Relaxed structures: As4S3

Hydrostatic pressure was applied to As4S3. The atoms and the lattice relaxed at each pressure.

As4S3 (Pnma), relaxed in HSE06+D3 (VASP):
{"group": "Pnma", "cell": {"a": 9.338, "b": 8.156, "c": 10.58}, "sites": [["As", "4c", 0.0157, 0.25, 0.9187], ["As", "4c", 0.1689, 0.25, 0.4449], ["As", "8d", 0.1536, 0.5981, 0.2172], ["S", "4c", 0.0977, 0.75, 0.8981], ["S", "8d", 0.1704, 0.0438, 0.5839]]}

As4S3 (Pnma), relaxed in rev-vdW-DF2 (VASP):
{"group": "Pnma", "cell": {"a": 8.962, "b": 7.904, "c": 10.148}, "sites": [["As", "4c", 0.0343, 0.25, 0.9249], ["As", "4c", 0.1582, 0.25, 0.4395], ["As", "8d", 0.1402, 0.589, 0.2253], ["S", "4c", 0.0941, 0.75, 0.8848], ["S", "8d", 0.1669, 0.0337, 0.589]]}

As4S3 (Pnma), relaxed in r2SCAN+D3(BJ) (VASP):
{"group": "Pnma", "cell": {"a": 9.117, "b": 7.927, "c": 10.21}, "sites": [["As", "4c", 0.0212, 0.25, 0.926], ["As", "4c", 0.1591, 0.25, 0.4403], ["As", "8d", 0.149, 0.5925, 0.2199], ["S", "4c", 0.1014, 0.75, 0.8867], ["S", "8d", 0.1658, 0.0371, 0.586]]}

As4S3 (Pnma), at 0.5 GPa, relaxed in HSE06+D3 (VASP):
{"group": "Pnma", "cell": {"a": 9.171, "b": 7.892, "c": 10.375}, "sites": [["As", "4c", 0.019, 0.25, 0.9187], ["As", "4c", 0.1652, 0.25, 0.4426], ["As", "8d", 0.1529, 0.5931, 0.2201], ["S", "4c", 0.0971, 0.75, 0.8948], ["S", "8d", 0.1675, 0.037, 0.5846]]}

As4S3 (Pnma), at 0.5 GPa, relaxed in rev-vdW-DF2 (VASP):
{"group": "Pnma", "cell": {"a": 8.86, "b": 7.789, "c": 10.029}, "sites": [["As", "4c", 0.038, 0.25, 0.9251], ["As", "4c", 0.1568, 0.25, 0.4376], ["As", "8d", 0.1384, 0.5867, 0.2269], ["S", "4c", 0.0924, 0.75, 0.8825], ["S", "8d", 0.1664, 0.0305, 0.589]]}

As4S3 (Pnma), at 0.5 GPa, relaxed in r2SCAN+D3(BJ) (VASP):
{"group": "Pnma", "cell": {"a": 9.033, "b": 7.802, "c": 10.074}, "sites": [["As", "4c", 0.0237, 0.25, 0.9274], ["As", "4c", 0.1571, 0.25, 0.4386], ["As", "8d", 0.1472, 0.5901, 0.2211], ["S", "4c", 0.1013, 0.75, 0.8834], ["S", "8d", 0.1652, 0.0337, 0.5863]]}

As4S3 (Pnma), at 1 GPa, relaxed in HSE06+D3 (VASP):
{"group": "Pnma", "cell": {"a": 9.061, "b": 7.768, "c": 10.183}, "sites": [["As", "4c", 0.0216, 0.25, 0.9214], ["As", "4c", 0.1617, 0.25, 0.4398], ["As", "8d", 0.151, 0.5907, 0.2212], ["S", "4c", 0.098, 0.75, 0.8896], ["S", "8d", 0.1659, 0.0337, 0.5847]]}

As4S3 (Pnma), at 1 GPa, relaxed in rev-vdW-DF2 (VASP):
{"group": "Pnma", "cell": {"a": 8.78, "b": 7.697, "c": 9.942}, "sites": [["As", "4c", 0.0409, 0.25, 0.9248], ["As", "4c", 0.1557, 0.25, 0.4364], ["As", "8d", 0.137, 0.5849, 0.2284], ["S", "4c", 0.091, 0.75, 0.8812], ["S", "8d", 0.1659, 0.0277, 0.5893]]}

As4S3 (Pnma), at 1 GPa, relaxed in r2SCAN+D3(BJ) (VASP):
{"group": "Pnma", "cell": {"a": 8.947, "b": 7.708, "c": 9.98}, "sites": [["As", "4c", 0.0267, 0.25, 0.9271], ["As", "4c", 0.1563, 0.25, 0.4375], ["As", "8d", 0.1457, 0.5883, 0.2226], ["S", "4c", 0.0997, 0.75, 0.882], ["S", "8d", 0.1649, 0.0311, 0.5866]]}

As4S3 (Pnma), at 1.5 GPa, relaxed in HSE06+D3 (VASP):
{"group": "Pnma", "cell": {"a": 8.923, "b": 7.679, "c": 10.048}, "sites": [["As", "4c", 0.0258, 0.25, 0.923], ["As", "4c", 0.1596, 0.25, 0.4373], ["As", "8d", 0.1488, 0.589, 0.222], ["S", "4c", 0.0966, 0.75, 0.886], ["S", "8d", 0.1647, 0.0315, 0.5843]]}

As4S3 (Pnma), at 1.5 GPa, relaxed in rev-vdW-DF2 (VASP):
{"group": "Pnma", "cell": {"a": 8.722, "b": 7.613, "c": 9.871}, "sites": [["As", "4c", 0.0429, 0.25, 0.9244], ["As", "4c", 0.1546, 0.25, 0.4357], ["As", "8d", 0.1362, 0.5831, 0.2298], ["S", "4c", 0.0902, 0.75, 0.8804], ["S", "8d", 0.1654, 0.0251, 0.5896]]}

As4S3 (Pnma), at 1.5 GPa, relaxed in r2SCAN+D3(BJ) (VASP):
{"group": "Pnma", "cell": {"a": 8.867, "b": 7.609, "c": 9.934}, "sites": [["As", "4c", 0.0298, 0.25, 0.9258], ["As", "4c", 0.1564, 0.25, 0.4369], ["As", "8d", 0.1446, 0.5864, 0.2239], ["S", "4c", 0.0971, 0.75, 0.8822], ["S", "8d", 0.1649, 0.0281, 0.5867]]}

As4S3 (Pnma), at 2 GPa, relaxed in HSE06+D3 (VASP):
{"group": "Pnma", "cell": {"a": 8.845, "b": 7.614, "c": 9.935}, "sites": [["As", "4c", 0.0283, 0.25, 0.9234], ["As", "4c", 0.1582, 0.25, 0.4359], ["As", "8d", 0.1473, 0.5877, 0.2234], ["S", "4c", 0.0958, 0.75, 0.8837], ["S", "8d", 0.1641, 0.0297, 0.5847]]}

As4S3 (Pnma), at 2 GPa, relaxed in rev-vdW-DF2 (VASP):
{"group": "Pnma", "cell": {"a": 8.654, "b": 7.54, "c": 9.827}, "sites": [["As", "4c", 0.0457, 0.25, 0.9241], ["As", "4c", 0.1541, 0.25, 0.4349], ["As", "8d", 0.135, 0.5816, 0.2306], ["S", "4c", 0.0885, 0.75, 0.8799], ["S", "8d", 0.1656, 0.0226, 0.5895]]}

As4S3 (Pnma), at 2 GPa, relaxed in r2SCAN+D3(BJ) (VASP):
{"group": "Pnma", "cell": {"a": 8.806, "b": 7.55, "c": 9.858}, "sites": [["As", "4c", 0.032, 0.25, 0.9257], ["As", "4c", 0.1558, 0.25, 0.436], ["As", "8d", 0.1435, 0.5852, 0.2251], ["S", "4c", 0.0959, 0.75, 0.881], ["S", "8d", 0.1648, 0.0263, 0.587]]}
